Relaxed structures: Fe9PtPdNi

One point defect at a time was put into Fe9PtPdNi: Fe vacancy (next to 8 Fe, 2 Ni, 1 Pd and 1 Pt); Fe vacancy (next to 8 Fe, 2 Ni and 2 Pt). The perfect cell has 24 atoms. Its lattice was held, and the atoms relaxed.

Fe9PtPdNi (Pm), spin-polarized, relaxed in PBEsol:
{"group": "Pm", "cell": {"a": 5.124, "b": 3.642, "c": 8.095, "beta": 108.45}, "sites": [["Fe", "1a", 0.1667, 0, 0.3333], ["Fe", "1a", 0.5047, 0, 0.0095], ["Fe", "1a", 0.8287, 0, 0.6574], ["Fe", "1b", 0.1659, 0.5, 0.834], ["Fe", "1b", 0.3435, 0.5, 0.1741], ["Fe", "1b", 0.5032, 0.5, 0.4919], ["Fe", "1b", 0.668, 0.5, 0.8341], ["Fe", "1b", 0.8307, 0.5, 0.1741], ["Fe", "1b", 0.9888, 0.5, 0.4919], ["Ni", "1a", 0.666, 0, 0.332], ["Pd", "1a", 0.0006, 0, 0.0012], ["Pt", "1a", 0.3333, 0, 0.6665]]}

A neutral Fe vacancy (next to 8 Fe, 2 Ni, 1 Pd and 1 Pt) in Fe9PtPdNi (Pm), 24-atom cell, spin-polarized, relaxed in PBEsol:
23
Lattice="-3.6423 5.1239 0 3.6423 5.1239 0 0 -2.562 -7.679" pbc="T T T"
Fe -1.816 1.288 -6.404
Fe 1.816 1.288 -6.404
Fe -1.837 3.84 -6.406
Fe 1.837 3.84 -6.406
Pt 0 0.009 -5.073
Fe 0 2.564 -5.109
Pt 0 5.128 -5.083
Fe 0 7.702 -5.075
Fe -1.746 3.824 -3.753
Fe 1.746 3.824 -3.753
Fe -1.753 6.448 -3.768
Fe 1.753 6.448 -3.768
Fe 0 -0.004 -2.559
Ni 0 2.501 -2.556
Ni 0 7.744 -2.543
Fe -1.767 6.427 -1.357
Fe 1.767 6.427 -1.357
Fe -1.765 3.793 -1.341
Fe 1.765 3.793 -1.341
Pd 0 5.124 -0.072
Pd 0 -0.011 -0.046
Fe 0 2.548 -0.037
Fe 0 7.685 -0.018

A neutral Fe vacancy (next to 8 Fe, 2 Ni and 2 Pt) in Fe9PtPdNi (Pm), 24-atom cell, spin-polarized, relaxed in PBEsol:
23
Lattice="-3.6423 5.1239 0 3.6423 5.1239 0 0 -2.562 -7.679" pbc="T T T"
Fe 1.821 1.263 -6.451
Fe 1.821 3.925 -6.467
Fe -1.821 3.874 -6.368
Fe -1.821 1.419 -6.232
Pt -0.004 0.035 -5.098
Pt 0.004 5.159 -5.098
Fe 0.151 2.583 -5.032
Fe -0.151 7.707 -5.032
Fe -1.821 3.573 -3.83
Fe -1.821 6.402 -3.753
Fe 1.821 3.933 -3.739
Fe 0.13 -0.07 -2.576
Ni 0.034 2.519 -2.553
Fe -0.13 5.054 -2.576
Ni -0.034 7.643 -2.553
Fe 1.821 6.369 -1.601
Fe -1.821 3.773 -1.286
Fe 1.821 3.808 -1.331
Fe -1.821 6.475 -1.264
Fe -0.105 2.583 -0.074
Fe 0.105 7.707 -0.074
Pd -0.012 0.028 -0.012
Pd 0.012 5.152 -0.012
